Relaxed structures: AuCuIn

The outermost plane of In on both faces of a (001) film of AuCuIn was replaced by Al, Pd or Sn. The film has 12 atoms in its cell. They relaxed, at the in-plane lattice that an earlier step gave it.

A (001) film of AuCuIn, about 14 Å thick (on the ordered crystal's own axes), relaxed in PBEsol:
12
Lattice="3.9251 0 0 0 3.9251 0 0 0 24.3323" pbc="T T F"
In 0 0 6.593
Au 1.963 1.963 6.981
Cu 1.963 0 8.765
Cu 0 1.963 8.765
Au 1.963 1.963 10.499
In 0 0 11.052
In 1.963 1.963 13.28
Au 0 0 13.833
Cu 1.963 0 15.567
Cu 0 1.963 15.567
Au 0 0 17.351
In 1.963 1.963 17.739

A (001) film of AuCuIn, about 14 Å thick (on the ordered crystal's own axes), relaxed in r2SCAN:
12
Lattice="3.9251 0 0 0 3.9251 0 0 0 24.3323" pbc="T T F"
In 0 0 6.48
Au 1.963 1.963 6.908
Cu 1.963 0 8.717
Cu 0 1.963 8.717
Au 1.963 1.963 10.479
In 0 0 11.052
In 1.963 1.963 13.281
Au 0 0 13.854
Cu 1.963 0 15.616
Cu 0 1.963 15.616
Au 0 0 17.424
In 1.963 1.963 17.852

A (001) film of AuCuIn, about 14 Å thick (on the ordered crystal's own axes), with Al for the outermost In, relaxed in PBEsol:
12
Lattice="3.9251 0 0 0 3.9251 0 0 0 24.1459" pbc="T T F"
Al 0 0 6.947
Au 1.963 1.963 6.898
Cu 1.963 0 8.665
Cu 0 1.963 8.665
Au 1.963 1.963 10.418
In 0 0 10.941
In 1.963 1.963 13.205
Au 0 0 13.728
Cu 1.963 0 15.481
Cu 0 1.963 15.481
Au 0 0 17.248
Al 1.963 1.963 17.199

A (001) film of AuCuIn, about 14 Å thick (on the ordered crystal's own axes), with Al for the outermost In, relaxed in r2SCAN:
12
Lattice="3.9251 0 0 0 3.9251 0 0 0 24.1459" pbc="T T F"
Au 1.963 1.963 6.829
Al 0 0 6.891
Cu 1.963 0 8.621
Cu 0 1.963 8.621
Au 1.963 1.963 10.404
In 0 0 10.932
In 1.963 1.963 13.214
Au 0 0 13.742
Cu 1.963 0 15.525
Cu 0 1.963 15.525
Au 0 0 17.317
Al 1.963 1.963 17.254

A (001) film of AuCuIn, about 14 Å thick (on the ordered crystal's own axes), with Pd for the outermost In, relaxed in PBEsol:
12
Lattice="3.9251 0 0 0 3.9251 0 0 0 24.1459" pbc="T T F"
Au 1.963 1.963 7.013
Pd 0 0 7.06
Cu 1.963 0 8.741
Cu 0 1.963 8.741
Au 1.963 1.963 10.525
In 0 0 10.837
In 1.963 1.963 13.309
Au 0 0 13.621
Cu 1.963 0 15.405
Cu 0 1.963 15.405
Au 0 0 17.133
Pd 1.963 1.963 17.086

A (001) film of AuCuIn, about 14 Å thick (on the ordered crystal's own axes), with Pd for the outermost In, relaxed in r2SCAN:
12
Lattice="3.9251 0 0 0 3.9251 0 0 0 24.1459" pbc="T T F"
Au 1.963 1.963 6.936
Pd 0 0 6.985
Cu 1.963 0 8.693
Cu 0 1.963 8.693
Au 1.963 1.963 10.508
In 0 0 10.831
In 1.963 1.963 13.315
Au 0 0 13.638
Cu 1.963 0 15.453
Cu 0 1.963 15.453
Au 0 0 17.21
Pd 1.963 1.963 17.161

A (001) film of AuCuIn, about 14 Å thick (on the ordered crystal's own axes), with Sn for the outermost In, relaxed in PBEsol:
12
Lattice="3.9251 0 0 0 3.9251 0 0 0 24.1459" pbc="T T F"
Sn 0 0 6.49
Au 1.963 1.963 6.936
Cu 1.963 0 8.701
Cu 0 1.963 8.701
Au 1.963 1.963 10.465
In 0 0 10.889
In 1.963 1.963 13.257
Au 0 0 13.681
Cu 1.963 0 15.445
Cu 0 1.963 15.445
Au 0 0 17.21
Sn 1.963 1.963 17.656

A (001) film of AuCuIn, about 14 Å thick (on the ordered crystal's own axes), with Sn for the outermost In, relaxed in r2SCAN:
12
Lattice="3.9251 0 0 0 3.9251 0 0 0 24.1459" pbc="T T F"
Sn 0 0 6.401
Au 1.963 1.963 6.872
Cu 1.963 0 8.659
Cu 0 1.963 8.659
Au 1.963 1.963 10.458
In 0 0 10.873
In 1.963 1.963 13.273
Au 0 0 13.688
Cu 1.963 0 15.487
Cu 0 1.963 15.487
Au 0 0 17.274
Sn 1.963 1.963 17.745
